Relaxed structures: MnFe2Si

Biaxial strain was applied to MnFe2Si in the (11-20) plane. Positive strain is tensile. The atoms and the rest of the lattice relaxed, so that the only stress is the imposed one.

MnFe2Si (R-3m), -1% biaxial strain in the (11-20) plane, spin-polarized, relaxed in PBE (VASP) (doubtful):
{"group": "C2/m", "cell": {"a": 6.773, "b": 3.975, "c": 3.916, "beta": 125.2}, "sites": [["Fe", "4i", 0.2481, 0, 0.7431], ["Mn", "2a", 0, 0, 0], ["Si", "2d", 0, 0.5, 0.5]]}

MnFe2Si (R-3m), -2% biaxial strain in the (11-20) plane, spin-polarized, relaxed in PBE (VASP) (doubtful):
{"group": "C2/m", "cell": {"a": 6.704, "b": 4.002, "c": 3.877, "beta": 125.2}, "sites": [["Fe", "4i", 0.2488, 0, 0.7439], ["Mn", "2a", 0, 0, 0], ["Si", "2d", 0, 0.5, 0.5]]}

MnFe2Si (R-3m), -3% biaxial strain in the (11-20) plane, spin-polarized, relaxed in PBE (VASP) (doubtful):
{"group": "C2/m", "cell": {"a": 6.636, "b": 4.028, "c": 3.837, "beta": 125.2}, "sites": [["Fe", "4i", 0.2495, 0, 0.7448], ["Mn", "2a", 0, 0, 0], ["Si", "2d", 0, 0.5, 0.5]]}

MnFe2Si (R-3m), -3% biaxial strain in the (11-20) plane, other dimensions held, spin-polarized, relaxed in PBE (VASP) (doubtful):
{"group": "C2/m", "cell": {"a": 6.636, "b": 3.95, "c": 3.837, "beta": 125.2}, "sites": [["Fe", "4i", 0.2488, 0, 0.7442], ["Mn", "2a", 0, 0, 0], ["Si", "2d", 0, 0.5, 0.5]]}
